Crystal record: Au5Cu2Ni2 (Imm2)

This crystal was modelled from Au5Cu4 (I4/mmm) by replacing 50% of the Cu by Ni in an ordered pattern.

How was it computed?
PBEsol: plane-wave DFT (VASP), gave the structure
SevenNet-0: machine-learned potential, relaxed for itself
r2SCAN: meta-GGA DFT (VASP), at the PBEsol geometry

Computing times, on virtual CPUs of a shared Intel Xeon server
Method | k-points | One run
PBEsol (VASP) | 9×9×9 | 2.3 min on 6 CPUs
OFR2 (VASP) | 9×9×9 | 4.8 min on 8 CPUs
r2SCAN (VASP) | 9×9×9 | 11 min on 8 CPUs
SevenNet-0 | n/a | under 1 s on 1 CPU
One run is the wall time to compute the 9-atom cell from scratch, at fixed geometry with those k-points, plus any analysis of its bands, orbitals and charges, which differs between methods.

The properties listed below are for a state with no moment on Ni. The density of states is a broadened average over interpolated bands, and can be 20% or more from the value at the Fermi level itself.

Where are the atoms?
The crystal is orthorhombic (Imm2). Its primitive cell in extended XYZ format, in Å:
9
Lattice="-4.2401 4.2138 1.8061 4.2401 -4.2138 1.8061 4.2401 4.2138 -1.8061" pbc="T T T"
Ni 2.826 2.778 0
Ni 5.655 2.778 0
Cu 1.468 1.447 1.806
Cu 2.772 5.66 0
Au 0 8.418 0
Au -1.518 4.21 1.806
Au 1.518 4.21 1.806
Au 0 2.717 0
Au 0 5.705 0

What is known of its stability?
At 0 K, SevenNet-0 finds no imaginary vibration in a supercell of 72 atoms. In PBEsol it is unstable against its elements.

What does the calculation predict?
Property | Method and value
Formation energy (eV/atom) | PBEsol gives 0.022, SevenNet-0 gives 0.050
Volume per atom (Å³) | PBEsol gives 14.34, SevenNet-0 gives 15.18
Bulk modulus (GPa) | SevenNet-0 gives 153
Density of states within 0.4 eV of E_F (states/eV per atom) | PBEsol gives 0.72, r2SCAN gives 0.65

It has no band gap in PBEsol.